Relaxed structures: CsNaPbF6

One point defect at a time was put into CsNaPbF6: F vacancy; F interstitial; H interstitial. The perfect cell has 27 atoms. Its lattice was held, and the atoms relaxed.

CsNaPbF6 (P312), relaxed in HSE06:
{"group": "P312", "cell": {"a": 5.986, "c": 6.345}, "sites": [["Cs", "1a", 0, 0, 0], ["F", "6l", 0.3984, 0.0333, 0.6837], ["Na", "1d", "1/3", "2/3", 0.5], ["Pb", "1f", "2/3", "1/3", 0.5]]}

CsNaPbF6 (P312), relaxed in PBEsol:
{"group": "P312", "cell": {"a": 5.969, "c": 6.235}, "sites": [["Cs", "1a", 0, 0, 0], ["F", "6l", 0.3948, 0.03, 0.6887], ["Na", "1d", "1/3", "2/3", 0.5], ["Pb", "1f", "2/3", "1/3", 0.5]]}

CsNaPbF6 (P312), relaxed in r2SCAN+rVV10:
{"group": "P312", "cell": {"a": 5.877, "c": 6.247}, "sites": [["Cs", "1a", 0, 0, 0], ["F", "6l", 0.3944, 0.0262, 0.6883], ["Na", "1d", "1/3", "2/3", 0.5], ["Pb", "1f", "2/3", "1/3", 0.5]]}

A neutral F vacancy in CsNaPbF6 (P312), 27-atom cell, spin-polarized, relaxed in HSE06:
26
Lattice="5.9856 0 6.3454 -2.9928 5.1837 6.3454 -2.9928 -5.1837 6.3454" pbc="T T T"
F -0.974 -2.003 4.331
F -1.266 1.893 4.387
Cs -2.921 -5.082 6.352
Cs -0.173 -0.102 6.43
F -1.709 -2.993 8.158
F 1.109 -2.012 8.289
F 1.386 1.706 8.284
F -2.02 3.125 8.324
F 3.841 0.14 8.43
F -2.276 0.205 8.388
Na 0.07 3.22 9.265
Pb -0.006 -3.361 9.462
Na -2.996 -1.698 9.543
Na 2.989 -1.739 9.549
Pb 3.044 1.687 9.541
Pb -3.008 1.76 9.529
F 1.955 3.086 10.61
F 1.757 -3.252 10.738
F -3.668 0.22 10.73
F 2.312 0.166 10.73
F -1.283 1.983 10.661
F -1.133 -2.06 10.803
Cs -0.09 -0.022 12.718
F 0.986 -2.061 14.736
F -2.462 -0.011 14.735
F 1.27 1.868 14.727

A neutral F vacancy in CsNaPbF6 (P312), 27-atom cell, spin-polarized, relaxed in PBEsol:
26
Lattice="5.969 0 6.2353 -2.9845 5.1693 6.2353 -2.9845 -5.1693 6.2353" pbc="T T T"
F -0.974 -1.99 4.289
F -1.27 1.907 4.367
Cs -2.917 -5.066 6.24
Cs -0.161 -0.06 6.294
F -1.722 -2.969 7.962
F 1.149 -1.93 8.083
F 1.358 1.713 8.107
F -2.242 0.166 8.231
F -2.017 3.121 8.151
F 3.855 0.144 8.273
Na 0.054 3.22 9.116
Pb 0.024 -3.316 9.244
Na -2.989 -1.714 9.392
Na 3.003 -1.722 9.379
Pb -2.998 1.736 9.371
Pb 3.019 1.695 9.386
F -1.255 1.961 10.512
F 1.922 3.109 10.463
F 1.781 -3.248 10.56
F -3.648 0.184 10.596
F 2.274 0.153 10.574
F -1.16 -2.144 10.681
Cs -0.108 -0.057 12.49
F -2.458 -0.021 14.437
F 0.983 -2.025 14.465
F 1.244 1.828 14.454

A neutral F vacancy in CsNaPbF6 (P312), 27-atom cell, spin-polarized, relaxed in r2SCAN:
26
Lattice="5.9198 0 6.3322 -2.9599 5.1267 6.3322 -2.9599 -5.1267 6.3322" pbc="T T T"
F -1.022 -1.992 4.365
F -1.203 1.896 4.391
Cs -2.874 -5.035 6.34
Cs -0.156 -0.133 6.421
F -1.696 -2.919 8.1
F 1.103 -2.03 8.278
F -2.256 0.205 8.348
F 1.361 1.66 8.273
F -2 3.137 8.321
F 3.831 0.096 8.437
Na 0.074 3.187 9.242
Pb -0.037 -3.371 9.446
Na -2.96 -1.662 9.499
Pb -2.988 1.749 9.519
Pb 3.029 1.665 9.533
Na 2.93 -1.727 9.55
F 1.928 3.084 10.59
F 1.729 -3.244 10.727
F -1.111 -1.979 10.744
F 2.301 0.149 10.749
F -3.618 0.182 10.718
F -1.257 1.995 10.66
Cs -0.088 0.003 12.684
F -2.44 -0.03 14.615
F 0.995 -2.029 14.684
F 1.218 1.861 14.695

A neutral F vacancy in CsNaPbF6 (P312), 27-atom cell, spin-polarized, relaxed in r2SCAN+rVV10:
26
Lattice="5.8765 0 6.2471 -2.9383 5.0892 6.2471 -2.9383 -5.0892 6.2471" pbc="T T T"
F -1.162 1.899 4.338
F -1.086 -2.023 4.372
Cs -2.847 -4.996 6.243
Cs -0.108 -0.14 6.305
F -1.677 -2.854 7.925
F 1.104 -2.048 8.137
F -2.184 0.245 8.235
F 1.344 1.632 8.169
F 3.816 0.073 8.33
F -2.012 3.184 8.261
Na 0.071 3.164 9.13
Pb -0.062 -3.375 9.29
Na -2.929 -1.633 9.333
Na 2.885 -1.727 9.432
Pb -2.973 1.749 9.418
Pb 3.02 1.652 9.413
F 1.921 3.077 10.462
F 1.688 -3.248 10.582
F -1.11 -1.975 10.591
F 2.298 0.144 10.641
F -3.564 0.15 10.591
F -1.259 2.033 10.577
Cs -0.097 0.007 12.5
F -2.443 -0.053 14.356
F 0.993 -2.016 14.458
F 1.203 1.837 14.493

A neutral F interstitial in CsNaPbF6 (P312), 27-atom cell, spin-polarized, relaxed in HSE06:
28
Lattice="5.9856 0 6.3454 -2.9928 5.1837 6.3454 -2.9928 -5.1837 6.3454" pbc="T T T"
F -0.984 -2.13 4.411
F 2.307 0.094 4.414
F -1.27 1.945 4.384
Cs 0.023 -0.029 6.412
Cs -2.969 5.108 6.405
F 1.024 -2.242 8.328
F 1.475 2.078 8.257
F -1.699 -3.393 8.411
F -2.232 0.135 8.425
F -1.988 3.064 8.417
F 3.737 0.097 8.516
Na -2.936 -1.765 9.548
Pb 0.012 -3.551 9.563
Na 2.983 -1.815 9.596
Pb -2.983 1.674 9.586
Pb 3.03 1.704 9.565
Na 0.008 3.365 9.581
F 1.406 0.104 10.039
F 1.715 -3.378 10.73
F -0.963 -2.141 10.716
F -3.695 0.108 10.735
F -1.288 1.841 10.756
F 1.972 2.942 10.807
F 2.89 0.087 11.238
Cs -0.044 -0.094 12.792
F 1.086 -2.121 14.743
F -2.29 0.05 14.772
F 1.303 1.832 14.764

A neutral F interstitial in CsNaPbF6 (P312), 27-atom cell, spin-polarized, relaxed in PBEsol:
28
Lattice="5.969 0 6.2353 -2.9845 5.1693 6.2353 -2.9845 -5.1693 6.2353" pbc="T T T"
F -1.249 1.93 4.348
F -0.99 -2.105 4.368
F 2.294 0.078 4.369
Cs 0.025 -0.031 6.303
Cs -2.964 5.09 6.29
F 1.032 -2.214 8.148
F 1.442 2.063 8.076
F -1.714 -3.385 8.236
F -2.221 0.117 8.246
F -1.975 3.074 8.245
F 3.749 0.081 8.329
Pb 0.014 -3.539 9.397
Na -2.932 -1.763 9.386
Na 2.976 -1.802 9.426
Pb -2.977 1.668 9.421
Pb 3.014 1.685 9.406
Na 0.008 3.355 9.416
F 1.387 0.105 9.843
F 1.73 -3.361 10.576
F -0.966 -2.113 10.56
F -3.699 0.089 10.58
F -1.265 1.827 10.601
F 1.952 2.952 10.653
F 2.899 0.085 11.077
Cs -0.027 -0.093 12.567
F 1.078 -2.101 14.47
F -2.266 0.037 14.484
F 1.277 1.827 14.479

A neutral F interstitial in CsNaPbF6 (P312), 27-atom cell, spin-polarized, relaxed in r2SCAN:
28
Lattice="5.9198 0 6.3322 -2.9599 5.1267 6.3322 -2.9599 -5.1267 6.3322" pbc="T T T"
F -0.992 -2.087 4.423
F 2.285 0.069 4.416
F -1.244 1.94 4.408
Cs 0.028 -0.019 6.409
Cs -2.948 5.044 6.387
F 1.44 2.072 8.223
F 1.043 -2.213 8.283
F -1.704 -3.35 8.385
F -2.219 0.112 8.386
F -1.948 3.049 8.394
F 3.72 0.076 8.489
Pb 0.018 -3.512 9.539
Na -2.901 -1.747 9.536
Na 2.946 -1.779 9.581
Pb -2.958 1.657 9.568
Pb 2.992 1.681 9.553
Na 0.007 3.324 9.563
F 1.365 0.078 9.983
F 1.721 -3.321 10.722
F -0.96 -2.093 10.699
F -3.67 0.079 10.72
F -1.25 1.813 10.742
F 1.91 2.904 10.81
F 2.867 0.062 11.216
Cs -0.016 -0.088 12.758
F 1.093 -2.085 14.712
F -2.249 0.022 14.731
F 1.259 1.836 14.723

A neutral F interstitial in CsNaPbF6 (P312), 27-atom cell, spin-polarized, relaxed in r2SCAN+rVV10:
28
Lattice="5.8765 0 6.2471 -2.9383 5.0892 6.2471 -2.9383 -5.0892 6.2471" pbc="T T T"
F -0.998 -2.062 4.384
F 2.279 0.059 4.38
F -1.232 1.928 4.373
Cs 0.037 -0.012 6.334
Cs -2.936 5.001 6.299
F 1.051 -2.21 8.14
F 1.435 2.081 8.084
F -1.703 -3.326 8.263
F -2.201 0.106 8.266
F -1.925 3.033 8.272
F 3.697 0.068 8.359
Pb 0.022 -3.49 9.407
Na 2.921 -1.761 9.447
Na -2.875 -1.734 9.416
Pb -2.939 1.649 9.446
Pb 2.972 1.671 9.421
Na 0.007 3.294 9.439
F 1.333 0.073 9.82
F 1.72 -3.289 10.59
F -0.951 -2.072 10.569
F -3.648 0.07 10.593
F -1.239 1.808 10.623
F 1.882 2.875 10.685
F 2.824 0.052 11.069
Cs -0.008 -0.084 12.587
F 1.105 -2.068 14.499
F -2.235 0.005 14.516
F 1.243 1.834 14.509

A neutral H interstitial in CsNaPbF6 (P312), 27-atom cell, spin-polarized, relaxed in HSE06:
28
Lattice="5.9856 0 6.3454 -2.9928 5.1837 6.3454 -2.9928 -5.1837 6.3454" pbc="T T T"
F -1.175 -2.339 4.227
F 2.293 0.199 4.181
F -1.273 1.643 4.19
Cs -0.057 -0.165 6.192
H -0.782 3.708 6.433
F -1.433 3.273 7.67
F 0.96 -2.037 8.172
F 3.683 0.153 8.182
F 1.311 1.877 8.213
F -1.744 -3.278 8.263
F -2.558 0.04 8.555
Pb -2.837 2.098 9.021
Na 2.993 -1.748 9.293
Pb -0.009 -3.414 9.369
Pb 2.995 1.686 9.386
Na 0.191 3.546 9.371
Na -3.021 -1.82 9.667
F 1.718 -3.238 10.488
F 2.233 0.135 10.514
F -1.205 2.17 10.454
F -0.931 -2.036 10.584
F 2.115 3.143 10.561
F -3.443 -1.072 11.961
Cs 2.782 -4.908 12.525
Cs -0.037 0.153 12.496
F 1.372 2.324 14.13
F -2.184 0.249 14.586
F 1.034 -2.072 14.655

A neutral H interstitial in CsNaPbF6 (P312), 27-atom cell, spin-polarized, relaxed in PBEsol:
28
Lattice="5.969 0 6.2353 -2.9845 5.1693 6.2353 -2.9845 -5.1693 6.2353" pbc="T T T"
F -1.247 1.599 4.106
F -1.155 -2.301 4.17
F 2.281 0.197 4.163
Cs -0.064 -0.164 6.092
H -0.822 3.694 6.338
F -1.423 3.293 7.546
F 0.986 -2.035 7.987
F 3.627 0.148 7.965
F -1.755 -3.272 8.1
F 1.256 1.891 8.052
F -2.503 0.001 8.317
Pb -2.815 2.056 8.866
Na 2.999 -1.736 9.12
Pb -0.002 -3.399 9.216
Pb 2.97 1.684 9.213
Na 0.186 3.547 9.253
Na -3.018 -1.817 9.5
F 1.744 -3.217 10.343
F 2.211 0.113 10.349
F -1.184 2.136 10.32
F -0.925 -1.991 10.427
F 2.106 3.144 10.432
F -3.478 -1.063 11.724
Cs 2.778 -4.921 12.322
Cs -0.022 0.153 12.295
F 1.388 2.336 13.84
F -2.156 0.226 14.328
F 1.021 -2.026 14.38

A neutral H interstitial in CsNaPbF6 (P312), 27-atom cell, spin-polarized, relaxed in r2SCAN:
28
Lattice="5.9198 0 6.3322 -2.9599 5.1267 6.3322 -2.9599 -5.1267 6.3322" pbc="T T T"
F 2.051 0.11 4.006
F -1.173 1.736 4.247
F -1.274 -2.49 4.326
Cs -0.263 -0.141 6.291
H -0.658 3.676 6.35
F -1.277 3.098 7.522
F -1.788 -3.068 8.162
F 0.951 -2 8.179
F 1.353 1.741 8.207
F 3.832 0.062 8.301
F -2.588 0.211 8.557
Pb -2.832 2.261 9.022
Pb -0.095 -3.4 9.313
Na 2.905 -1.782 9.341
Na 0.229 3.454 9.282
Pb 3.042 1.64 9.401
Na -2.995 -1.659 9.647
F -1.166 2.122 10.412
F 1.626 -3.308 10.471
F 2.099 3.114 10.532
F -0.955 -2.014 10.58
F 2.311 0.095 10.588
F -3.295 -0.957 11.901
Cs 2.848 -4.848 12.481
Cs -0.044 0.159 12.469
F 1.293 2.308 14.121
F -2.235 0.22 14.478
F 1.057 -2.047 14.6

A neutral H interstitial in CsNaPbF6 (P312), 27-atom cell, spin-polarized, relaxed in r2SCAN+rVV10:
28
Lattice="5.8765 0 6.2471 -2.9383 5.0892 6.2471 -2.9383 -5.0892 6.2471" pbc="T T T"
F 1.902 0.069 3.842
F -1.111 1.791 4.225
F -1.302 -2.553 4.313
H -0.607 3.662 6.231
Cs -0.39 -0.158 6.251
F -1.223 3.013 7.365
F -1.79 -2.939 7.983
F 0.949 -1.99 8.066
F 1.368 1.637 8.125
F 3.908 0.019 8.27
F -2.608 0.301 8.427
Pb -2.819 2.345 8.91
Na 0.25 3.394 9.131
Pb -0.141 -3.388 9.16
Na 2.86 -1.798 9.254
Pb 3.065 1.611 9.306
Na -2.975 -1.567 9.501
F 1.564 -3.342 10.34
F -1.151 2.096 10.277
F -0.965 -2.006 10.449
F 2.09 3.085 10.407
F 2.382 0.074 10.536
F -3.229 -0.883 11.726
Cs 2.864 -4.817 12.311
Cs -0.029 0.165 12.305
F 1.271 2.319 13.92
F -2.244 0.201 14.245
F 1.049 -2.037 14.379
